Relaxed structures: LaCuAu2

Superlattices of LaCuAu2 and LaCuHg2 were built with (001) interfaces. Each has n planes of Au and then n of Hg, and n was varied. Indices refer to the conventional cell of the ordered crystal (Cmcm). On the hexagonal axes of the simpler crystal in which Au and Cu aren't told apart, (001) is of the type {0001}. Each stands free: its atoms and lattice relaxed, so the two kinds of layer share one in-plane lattice. The two pure crystals are given unstrained, in the same structure.

LaCuAu2 (Cmcm), relaxed in HSE06:
{"group": "Cmcm", "cell": {"a": 6.739, "b": 11.183, "c": 4.621}, "sites": [["Au", "8g", 0.2133, 0.0806, 0.25], ["Cu", "4c", 0, 0.1278, 0.75], ["La", "4c", 0, 0.3353, 0.25]]}

LaCuAu2 (Cmcm), relaxed in HISS:
{"group": "Cmcm", "cell": {"a": 6.754, "b": 11.199, "c": 4.625}, "sites": [["Au", "8g", 0.2121, 0.0801, 0.25], ["Cu", "4c", 0, 0.1274, 0.75], ["La", "4c", 0, 0.3358, 0.25]]}

LaCuHgAu (Amm2), 1 + 1 superlattice, relaxed in PBEsol:
{"group": "Amm2", "cell": {"a": 4.547, "b": 6.448, "c": 11.841}, "sites": [["Au", "4d", 0, 0.2235, 0.9221], ["Cu", "2a", 0, 0, 0.1201], ["Cu", "2b", 0.5, 0, 0.8737], ["Hg", "4e", 0.5, 0.2338, 0.074], ["La", "2a", 0, 0, 0.6911], ["La", "2b", 0.5, 0, 0.3229]]}

LaCuHgAu (Amm2), 1 + 1 superlattice, relaxed in HSE06:
{"group": "Amm2", "cell": {"a": 4.619, "b": 6.792, "c": 11.699}, "sites": [["Au", "4d", 0, 0.2122, 0.0806], ["Cu", "2a", 0, 0, 0.8734], ["Cu", "2b", 0.5, 0, 0.1322], ["Hg", "4e", 0.5, 0.2207, 0.9227], ["La", "2a", 0, 0, 0.3228], ["La", "2b", 0.5, 0, 0.6651]]}

LaCuHgAu (Amm2), 1 + 1 superlattice, relaxed in HISS:
{"group": "Amm2", "cell": {"a": 4.62, "b": 6.836, "c": 11.656}, "sites": [["Au", "4e", 0.5, 0.2097, 0.0805], ["Cu", "2a", 0, 0, 0.1319], ["Cu", "2b", 0.5, 0, 0.8732], ["Hg", "4d", 0, 0.2175, 0.9225], ["La", "2a", 0, 0, 0.663], ["La", "2b", 0.5, 0, 0.3259]]}

LaCuHgAu (C2/m), 2 + 2 superlattice, relaxed in PBEsol:
{"group": "C2/m", "cell": {"a": 11.465, "b": 6.623, "c": 9.145, "beta": 90.61}, "sites": [["Au", "8j", 0.0761, 0.2108, 0.8747], ["Cu", "4i", 0.1262, 0, 0.1234], ["Cu", "4i", 0.1388, 0, 0.6299], ["Hg", "8j", 0.0831, 0.2276, 0.3765], ["La", "4i", 0.1688, 0.5, 0.6459], ["La", "4i", 0.1723, 0.5, 0.1072]]}

LaCuHgAu (C2/m), 2 + 2 superlattice, relaxed in HSE06:
{"group": "C2/m", "cell": {"a": 11.629, "b": 6.75, "c": 9.328, "beta": 90.71}, "sites": [["Au", "8j", 0.0769, 0.209, 0.3748], ["Cu", "4i", 0.1256, 0, 0.6239], ["Cu", "4i", 0.1401, 0, 0.1297], ["Hg", "8j", 0.0838, 0.2259, 0.8762], ["La", "4i", 0.165, 0.5, 0.1456], ["La", "4i", 0.1698, 0.5, 0.606]]}

LaCuHgAu (C2/m), 2 + 2 superlattice, relaxed in HISS:
{"group": "C2/m", "cell": {"a": 11.61, "b": 6.788, "c": 9.318, "beta": 90.71}, "sites": [["Au", "8j", 0.0768, 0.2073, 0.8748], ["Cu", "4i", 0.1255, 0, 0.1237], ["Cu", "4i", 0.1385, 0, 0.6293], ["Hg", "8j", 0.0836, 0.2222, 0.3759], ["La", "4i", 0.1628, 0.5, 0.6442], ["La", "4i", 0.1682, 0.5, 0.1071]]}

LaCuHg2 (Cmcm), relaxed in PBEsol (doubtful: the result may have an error that comes from the set-up or the analysis):
{"group": "Cmcm", "cell": {"a": 6.361, "b": 12.292, "c": 4.618}, "sites": [["Cu", "4c", 0, 0.1212, 0.25], ["Hg", "8g", 0.2405, 0.0746, 0.75], ["La", "4c", 0, 0.3064, 0.75]]}

LaCuHg2 (Cmcm), relaxed in HSE06 (doubtful: the result may have an error that comes from the set-up or the analysis):
{"group": "Cmcm", "cell": {"a": 6.563, "b": 12.361, "c": 4.704}, "sites": [["Cu", "4c", 0, 0.1202, 0.75], ["Hg", "8g", 0.2395, 0.0756, 0.25], ["La", "4c", 0, 0.3087, 0.25]]}

LaCuHg2 (Cmcm), relaxed in HISS (doubtful: the result may have an error that comes from the set-up or the analysis):
{"group": "Cmcm", "cell": {"a": 6.565, "b": 12.375, "c": 4.702}, "sites": [["Cu", "4c", 0, 0.118, 0.75], ["Hg", "8g", 0.2388, 0.0752, 0.25], ["La", "4c", 0, 0.3093, 0.25]]}
